Relaxed structures: PdAu

One point defect at a time was put into PdAu: Pd vacancy; Au vacancy; Pd-on-Au antisite. The perfect cell has 32 atoms. Its lattice was held, and the atoms relaxed.

PdAu (Pmma), relaxed in r2SCAN:
{"group": "Pmma", "cell": {"a": 4.708, "b": 2.845, "c": 4.846}, "sites": [["Au", "2f", 0.25, 0.5, 0.3203], ["Pd", "2e", 0.25, 0, 0.8234]]}

PdAu (Pmma), relaxed in PBEsol:
{"group": "Pmma", "cell": {"a": 4.664, "b": 2.804, "c": 4.824}, "sites": [["Au", "2f", 0.25, 0.5, 0.3251], ["Pd", "2e", 0.25, 0, 0.8284]]}

A neutral Pd vacancy in PdAu (Pmma), 32-atom cell, relaxed in r2SCAN:
{"group": "Imm2", "cell": {"a": 9.416, "b": 11.381, "c": 9.692}, "sites": [["Au", "4d", 0, 0.122, 0.5279], ["Au", "4d", 0, 0.123, 0.0377], ["Au", "4d", 0, 0.3739, 0.0339], ["Au", "4d", 0, 0.3741, 0.5338], ["Au", "8e", 0.2455, 0.123, 0.2166], ["Au", "8e", 0.2496, 0.1257, 0.7161], ["Pd", "2a", 0, 0, 0.785], ["Pd", "2b", 0, 0.5, 0.285], ["Pd", "2b", 0, 0.5, 0.7846], ["Pd", "4c", 0.249, 0.5, 0.9654], ["Pd", "4c", 0.2494, 0, 0.9651], ["Pd", "4d", 0, 0.2478, 0.2851], ["Pd", "4d", 0, 0.25, 0.785], ["Pd", "8e", 0.2491, 0.2495, 0.4642]]}

A neutral Pd vacancy in PdAu (Pmma), 32-atom cell, relaxed in PBEsol:
{"group": "Imm2", "cell": {"a": 9.327, "b": 11.217, "c": 9.648}, "sites": [["Au", "4d", 0, 0.1224, 0.531], ["Au", "4d", 0, 0.1232, 0.0404], ["Au", "4d", 0, 0.3741, 0.0369], ["Au", "4d", 0, 0.3742, 0.537], ["Au", "8e", 0.2459, 0.1234, 0.2139], ["Au", "8e", 0.2495, 0.1256, 0.7132], ["Pd", "2a", 0, 0, 0.7882], ["Pd", "2b", 0, 0.5, 0.2882], ["Pd", "2b", 0, 0.5, 0.7877], ["Pd", "4c", 0.2494, 0, 0.9623], ["Pd", "4c", 0.2494, 0.5, 0.9622], ["Pd", "4d", 0, 0.248, 0.2882], ["Pd", "4d", 0, 0.2499, 0.7882], ["Pd", "8e", 0.2493, 0.2495, 0.4613]]}

A neutral Au vacancy in PdAu (Pmma), 32-atom cell, relaxed in r2SCAN:
{"group": "Imm2", "cell": {"a": 9.416, "b": 11.381, "c": 9.692}, "sites": [["Au", "2a", 0, 0, 0.0359], ["Au", "2a", 0, 0, 0.536], ["Au", "2b", 0, 0.5, 0.5363], ["Au", "4c", 0.2457, 0.5, 0.2115], ["Au", "4c", 0.2493, 0.5, 0.7142], ["Au", "4d", 0, 0.2502, 0.5361], ["Au", "4d", 0, 0.2551, 0.0365], ["Au", "8e", 0.2496, 0.2505, 0.2133], ["Pd", "4d", 0, 0.1255, 0.788], ["Pd", "4d", 0, 0.1258, 0.2872], ["Pd", "4d", 0, 0.3768, 0.2851], ["Pd", "4d", 0, 0.3777, 0.7928], ["Pd", "8e", 0.2463, 0.3766, 0.9623], ["Pd", "8e", 0.2494, 0.1255, 0.9619]]}

A neutral Au vacancy in PdAu (Pmma), 32-atom cell, relaxed in PBEsol:
{"group": "Imm2", "cell": {"a": 9.327, "b": 11.217, "c": 9.648}, "sites": [["Au", "2a", 0, 0, 0.0383], ["Au", "2a", 0, 0, 0.5384], ["Au", "2b", 0, 0.5, 0.5386], ["Au", "4c", 0.2452, 0.5, 0.2091], ["Au", "4c", 0.2492, 0.5, 0.7122], ["Au", "4d", 0, 0.2503, 0.5384], ["Au", "4d", 0, 0.2555, 0.0387], ["Au", "8e", 0.2496, 0.2505, 0.2113], ["Pd", "4d", 0, 0.1253, 0.7904], ["Pd", "4d", 0, 0.1258, 0.2896], ["Pd", "4d", 0, 0.3767, 0.2878], ["Pd", "4d", 0, 0.3775, 0.7948], ["Pd", "8e", 0.2466, 0.3764, 0.9602], ["Pd", "8e", 0.2493, 0.1255, 0.9596]]}

A neutral Pd-on-Au antisite in PdAu (Pmma), 32-atom cell, relaxed in r2SCAN:
{"group": "Imm2", "cell": {"a": 9.416, "b": 11.381, "c": 9.692}, "sites": [["Au", "2a", 0, 0, 0.0354], ["Au", "2a", 0, 0, 0.5357], ["Au", "2b", 0, 0.5, 0.5359], ["Au", "4c", 0.2484, 0.5, 0.2131], ["Au", "4c", 0.2499, 0, 0.2141], ["Au", "4d", 0, 0.2501, 0.5357], ["Au", "4d", 0, 0.2523, 0.0359], ["Au", "8e", 0.2498, 0.2501, 0.7143], ["Pd", "2b", 0, 0.5, 0.0368], ["Pd", "4d", 0, 0.1252, 0.7874], ["Pd", "4d", 0, 0.1253, 0.2872], ["Pd", "4d", 0, 0.376, 0.2868], ["Pd", "4d", 0, 0.376, 0.7889], ["Pd", "8e", 0.2488, 0.3758, 0.9628], ["Pd", "8e", 0.2496, 0.1252, 0.9624]]}

A neutral Pd-on-Au antisite in PdAu (Pmma), 32-atom cell, relaxed in PBEsol:
{"group": "Imm2", "cell": {"a": 9.327, "b": 11.217, "c": 9.648}, "sites": [["Au", "2a", 0, 0, 0.0378], ["Au", "2a", 0, 0, 0.5381], ["Au", "2b", 0, 0.5, 0.5382], ["Au", "4c", 0.2485, 0.5, 0.2109], ["Au", "4c", 0.2498, 0, 0.2118], ["Au", "4d", 0, 0.2501, 0.538], ["Au", "4d", 0, 0.252, 0.0382], ["Au", "8e", 0.2498, 0.2502, 0.712], ["Pd", "2b", 0, 0.5, 0.0389], ["Pd", "4d", 0, 0.1251, 0.7898], ["Pd", "4d", 0, 0.1253, 0.2898], ["Pd", "4d", 0, 0.3759, 0.7913], ["Pd", "4d", 0, 0.376, 0.289], ["Pd", "8e", 0.2487, 0.3759, 0.9605], ["Pd", "8e", 0.2497, 0.1252, 0.96]]}
